Relaxed structures: TaW2S6

A uniaxial stress strained TaW2S6 along [010]. Positive strain is tensile. Indices refer to the conventional cell of the ordered crystal (Cm). On the hexagonal axes of the simpler crystal in which Ta and W aren't told apart, [010] is of the type <11-20>. The atoms and the rest of the lattice relaxed, so that the only stress is the imposed one.

TaW2S6 (Cm), relaxed in r2SCAN+D3(BJ) (VASP):
{"group": "Cm", "cell": {"a": 12.277, "b": 3.23, "c": 9.617, "beta": 120.3}, "sites": [["S", "2a", 0.06, 0.5, 0.8645], ["S", "2a", 0.1621, 0.5, 0.5795], ["S", "2a", 0.2252, 0, 0.1946], ["S", "2a", 0.3353, 0, 0.9214], ["S", "2a", 0.3905, 0.5, 0.5219], ["S", "2a", 0.4997, 0.5, 0.251], ["Ta", "2a", 0.3326, 0, 0.6636], ["W", "2a", 0.003, 0, 0.0037], ["W", "2a", 0.1665, 0.5, 0.3311]]}

TaW2S6 (Cm), relaxed in rev-vdW-DF2 (VASP):
{"group": "Cm", "cell": {"a": 12.246, "b": 3.228, "c": 9.612, "beta": 120.27}, "sites": [["S", "2a", 0.0616, 0.5, 0.8641], ["S", "2a", 0.1604, 0.5, 0.5797], ["S", "2a", 0.2269, 0, 0.1944], ["S", "2a", 0.3336, 0, 0.9215], ["S", "2a", 0.3922, 0.5, 0.5219], ["S", "2a", 0.4981, 0.5, 0.2512], ["Ta", "2a", 0.3326, 0, 0.6638], ["W", "2a", 0.0029, 0, 0.0036], ["W", "2a", 0.1665, 0.5, 0.3312]]}

TaW2S6 (Cm), -1.6% uniaxial strain along [010], relaxed in r2SCAN+D3(BJ) (VASP):
{"group": "Cm", "cell": {"a": 12.313, "b": 3.178, "c": 9.631, "beta": 120.16}, "sites": [["S", "2a", 0.0597, 0.5, 0.8635], ["S", "2a", 0.1619, 0.5, 0.5799], ["S", "2a", 0.2251, 0, 0.1937], ["S", "2a", 0.3352, 0, 0.9217], ["S", "2a", 0.3904, 0.5, 0.5211], ["S", "2a", 0.4996, 0.5, 0.2515], ["Ta", "2a", 0.3328, 0, 0.6641], ["W", "2a", 0.0033, 0, 0.0043], ["W", "2a", 0.1668, 0.5, 0.3316]]}

TaW2S6 (Cm), -1.6% uniaxial strain along [010], relaxed in rev-vdW-DF2 (VASP):
{"group": "Cm", "cell": {"a": 12.286, "b": 3.177, "c": 9.625, "beta": 120.13}, "sites": [["S", "2a", 0.0612, 0.5, 0.863], ["S", "2a", 0.1602, 0.5, 0.5801], ["S", "2a", 0.2268, 0, 0.1935], ["S", "2a", 0.3335, 0, 0.9218], ["S", "2a", 0.3921, 0.5, 0.521], ["S", "2a", 0.498, 0.5, 0.2517], ["Ta", "2a", 0.3329, 0, 0.6643], ["W", "2a", 0.0033, 0, 0.0042], ["W", "2a", 0.1668, 0.5, 0.3318]]}

TaW2S6 (Cm), -0.8% uniaxial strain along [010], relaxed in r2SCAN+D3(BJ) (VASP):
{"group": "Cm", "cell": {"a": 12.296, "b": 3.204, "c": 9.624, "beta": 120.23}, "sites": [["S", "2a", 0.0598, 0.5, 0.864], ["S", "2a", 0.162, 0.5, 0.5797], ["S", "2a", 0.2251, 0, 0.1942], ["S", "2a", 0.3353, 0, 0.9216], ["S", "2a", 0.3904, 0.5, 0.5215], ["S", "2a", 0.4997, 0.5, 0.2512], ["Ta", "2a", 0.3327, 0, 0.6638], ["W", "2a", 0.0032, 0, 0.004], ["W", "2a", 0.1666, 0.5, 0.3314]]}

TaW2S6 (Cm), -0.8% uniaxial strain along [010], relaxed in rev-vdW-DF2 (VASP):
{"group": "Cm", "cell": {"a": 12.266, "b": 3.202, "c": 9.619, "beta": 120.2}, "sites": [["S", "2a", 0.0019, 0, 0.7486], ["S", "2a", 0.1078, 0, 0.4786], ["S", "2a", 0.1664, 0.5, 0.0784], ["S", "2a", 0.2732, 0.5, 0.8061], ["S", "2a", 0.3397, 0, 0.4201], ["S", "2a", 0.4386, 0, 0.1364], ["Ta", "2a", 0.1673, 0.5, 0.336], ["W", "2a", 0.3333, 0, 0.6685], ["W", "2a", 0.4969, 0.5, 0.9961]]}

TaW2S6 (Cm), +0.8% uniaxial strain along [010], relaxed in r2SCAN+D3(BJ) (VASP):
{"group": "Cm", "cell": {"a": 12.262, "b": 3.255, "c": 9.612, "beta": 120.41}, "sites": [["S", "2a", 0.0601, 0.5, 0.8651], ["S", "2a", 0.1622, 0.5, 0.5792], ["S", "2a", 0.2253, 0, 0.1951], ["S", "2a", 0.3354, 0, 0.9212], ["S", "2a", 0.3905, 0.5, 0.5224], ["S", "2a", 0.4997, 0.5, 0.2506], ["Ta", "2a", 0.3324, 0, 0.6633], ["W", "2a", 0.0029, 0, 0.0035], ["W", "2a", 0.1663, 0.5, 0.3308]]}

TaW2S6 (Cm), +0.8% uniaxial strain along [010], relaxed in rev-vdW-DF2 (VASP):
{"group": "Cm", "cell": {"a": 12.227, "b": 3.254, "c": 9.606, "beta": 120.35}, "sites": [["S", "2a", 0.0019, 0, 0.7492], ["S", "2a", 0.1077, 0, 0.4776], ["S", "2a", 0.1664, 0.5, 0.0787], ["S", "2a", 0.2731, 0.5, 0.8051], ["S", "2a", 0.3395, 0, 0.4205], ["S", "2a", 0.4382, 0, 0.1353], ["Ta", "2a", 0.1675, 0.5, 0.3365], ["W", "2a", 0.3337, 0, 0.6691], ["W", "2a", 0.4972, 0.5, 0.9968]]}

TaW2S6 (Cm), +1.6% uniaxial strain along [010], relaxed in r2SCAN+D3(BJ) (VASP):
{"group": "Cm", "cell": {"a": 12.245, "b": 3.281, "c": 9.608, "beta": 120.52}, "sites": [["S", "2a", 0.0603, 0.5, 0.8657], ["S", "2a", 0.1622, 0.5, 0.5789], ["S", "2a", 0.2254, 0, 0.1957], ["S", "2a", 0.3353, 0, 0.9209], ["S", "2a", 0.3907, 0.5, 0.523], ["S", "2a", 0.4997, 0.5, 0.2503], ["Ta", "2a", 0.3323, 0, 0.663], ["W", "2a", 0.0027, 0, 0.0032], ["W", "2a", 0.1661, 0.5, 0.3306]]}

TaW2S6 (Cm), +1.6% uniaxial strain along [010], relaxed in rev-vdW-DF2 (VASP):
{"group": "Cm", "cell": {"a": 12.208, "b": 3.28, "c": 9.602, "beta": 120.45}, "sites": [["S", "2a", 0.062, 0.5, 0.8654], ["S", "2a", 0.1605, 0.5, 0.5792], ["S", "2a", 0.227, 0, 0.1955], ["S", "2a", 0.3336, 0, 0.9211], ["S", "2a", 0.3924, 0.5, 0.5229], ["S", "2a", 0.4981, 0.5, 0.2505], ["Ta", "2a", 0.3324, 0, 0.6633], ["W", "2a", 0.0026, 0, 0.0029], ["W", "2a", 0.1662, 0.5, 0.3306]]}

TaW2S6 (Cm), +1.6% uniaxial strain along [010], other dimensions held, relaxed in r2SCAN+D3(BJ) (VASP):
{"group": "Cm", "cell": {"a": 12.28, "b": 3.281, "c": 9.618, "beta": 120.31}, "sites": [["S", "2a", 0.0004, 0, 0.2509], ["S", "2a", 0.0596, 0.5, 0.865], ["S", "2a", 0.1629, 0.5, 0.5795], ["S", "2a", 0.2246, 0, 0.195], ["S", "2a", 0.3361, 0, 0.9216], ["S", "2a", 0.3898, 0.5, 0.5222], ["Ta", "2a", 0.3324, 0, 0.6632], ["W", "2a", 0.0028, 0, 0.0033], ["W", "2a", 0.1662, 0.5, 0.3306]]}

TaW2S6 (Cm), +1.6% uniaxial strain along [010], other dimensions held, relaxed in rev-vdW-DF2 (VASP):
{"group": "Cm", "cell": {"a": 12.246, "b": 3.28, "c": 9.612, "beta": 120.27}, "sites": [["S", "2a", 0.0612, 0.5, 0.8647], ["S", "2a", 0.1613, 0.5, 0.5797], ["S", "2a", 0.2262, 0, 0.1948], ["S", "2a", 0.3344, 0, 0.9217], ["S", "2a", 0.3916, 0.5, 0.5221], ["S", "2a", 0.4988, 0.5, 0.2511], ["Ta", "2a", 0.3324, 0, 0.6633], ["W", "2a", 0.0027, 0, 0.0031], ["W", "2a", 0.1662, 0.5, 0.3308]]}
